Eu2ZnSiP (Cmc21)

The starting structure is that of Eu2ZnP2 (Cmc21), with the P on one of its sites replaced by Si.

VASP relaxed the atoms and the lattice in PBE+U, with PBE PAW potentials (Si, P, Zn, Eu), a 520 eV cutoff, Gaussian smearing of 0.1 eV, U = 6 eV on Eu f and 6×4×6 k-points along the computed cell's own vectors. The spins are collinear and spin–orbit coupling is left out, so no moment has an orbital part. An atom's moment is the part within a sphere round it, so the atoms' moments needn't add up to the cell's. In a test, a search of spin orders like the one below ended with antiparallel spins for three in four known antiferromagnets, and with parallel ones for seven in eight ferromagnets.

Computing times, on virtual CPUs of a shared Intel Xeon server
Method | k-points | Work | Runs | Total CPU time
PBE+U (VASP) | 6×4×6 | 1 cell of 10 atoms, relaxed | 12 | 120 h
A total includes any relaxation, mostly from another method's geometry, and further runs for band edges, spin states, other properties or references, whose cells and meshes can differ.

The PBE+U formation energy is against the pure elements, each relaxed by the same method, and has no fitted corrections. In a test on known compounds, such values lay typically 0.05 eV per atom from measured enthalpies, and over 0.18 in one case of ten. It doesn't show whether the crystal is stable against other compounds.

Property | Method and value
Net spin moment of the 10-atom cell | PBE+U gives 28.01 μB
Formation energy | PBE+U gives −0.599 eV/atom
Volume | PBE+U gives 25.46 Å³ per atom

In PBE+U the state given has parallel spins, and no gap or one of under 0.1 eV. Its spins started with sizes of 7 μB on Eu. The crystal was first relaxed from a start with parallel spins, and two other patterns of signs were then tried at that geometry. The first state is the one given. The nearest other had antiparallel spins that cancel, and lay within 1 meV per atom of Eu of it, above or below. So small a difference leaves the true order open. The relaxation kept the symmetry of the atoms and their starting spins. Any distortions of under 0.02 Å were then averaged out.

The crystal is orthorhombic, Cmc21 (No. 36), with a = 4.105 Å, b = 16.120 Å, c = 7.696 Å. These and the sites are of the conventional cell, and the computed one has 10 atoms.

Element | Site | Position | Spin moment in PBE+U (μB)
Si | 4a | 0, 0.0636, 0.5006 | −0.01
P | 4a | 0, 0.3355, 0.4185 | −0.06
Zn | 4a | 0, 0.0884, 0.8453 | −0.02
Eu | 4a | 0, 0.2837, 0.0501 | 6.71
Eu | 4a | 0, 0.5425, 0.1988 | 6.69